Relaxed structures: WO3

In WO3, every O atom was replaced by S or Se. Each began in the structure of WO3, and the atoms and the lattice relaxed within its symmetry.

WO3 (P21/c), relaxed in LDA (VASP):
{"group": "P2_1/c", "cell": {"a": 5.257, "b": 5.196, "c": 7.641, "beta": 91.44}, "sites": [["O", "4e", 0.0473, 0.0413, 0.7763], ["O", "4e", 0.2486, 0.6979, 0.9917], ["O", "4e", 0.4596, 0.0449, 0.2236], ["W", "4e", 0.2462, 0.7352, 0.7203]]}

WO3 (P21/c), relaxed in revTPSS (VASP):
{"group": "P2_1/c", "cell": {"a": 5.373, "b": 5.345, "c": 7.777, "beta": 90.47}, "sites": [["O", "4e", 0.0245, 0.0198, 0.7689], ["O", "4e", 0.2491, 0.7154, 0.994], ["O", "4e", 0.4824, 0.0206, 0.2313], ["W", "4e", 0.2476, 0.7286, 0.7205]]}

WS3 (P4/ncc), relaxed in LDA (VASP):
{"group": "P4/ncc", "origin": 2, "cell": {"a": 5.791, "c": 10.732}, "sites": [["S", "4c", 0.25, 0.25, 0.4992], ["S", "8f", 0.1121, 0.6121, 0.25], ["W", "4c", 0.25, 0.25, 0.196]]}

WSe3 (P-1), relaxed in LDA (VASP):
{"group": "P-1", "cell": {"a": 6.155, "b": 6.233, "c": 9.239, "alpha": 83.63, "beta": 89.63, "gamma": 89.87}, "sites": [["Se", "2i", 0.0805, 0.1176, 0.1891], ["Se", "2i", 0.1046, 0.7484, 0.4962], ["Se", "2i", 0.1411, 0.3807, 0.8087], ["Se", "2i", 0.3565, 0.3793, 0.3108], ["Se", "2i", 0.3986, 0.7386, 0.9959], ["Se", "2i", 0.4199, 0.1182, 0.6919], ["W", "2i", 0.2222, 0.7537, 0.2226], ["W", "2i", 0.2785, 0.755, 0.7229]]}

WSe3 (P-1), relaxed in revTPSS (VASP):
{"group": "P-1", "cell": {"a": 6.206, "b": 6.293, "c": 9.411, "alpha": 96.15, "beta": 90.02, "gamma": 90.0}, "sites": [["Se", "2i", 0.0829, 0.8838, 0.1903], ["Se", "2i", 0.1083, 0.2538, 0.4955], ["Se", "2i", 0.1353, 0.617, 0.8096], ["Se", "2i", 0.3649, 0.6167, 0.3097], ["Se", "2i", 0.3917, 0.2537, 0.9956], ["Se", "2i", 0.4171, 0.884, 0.6901], ["W", "2i", 0.2276, 0.2453, 0.2203], ["W", "2i", 0.2724, 0.2456, 0.7203]]}
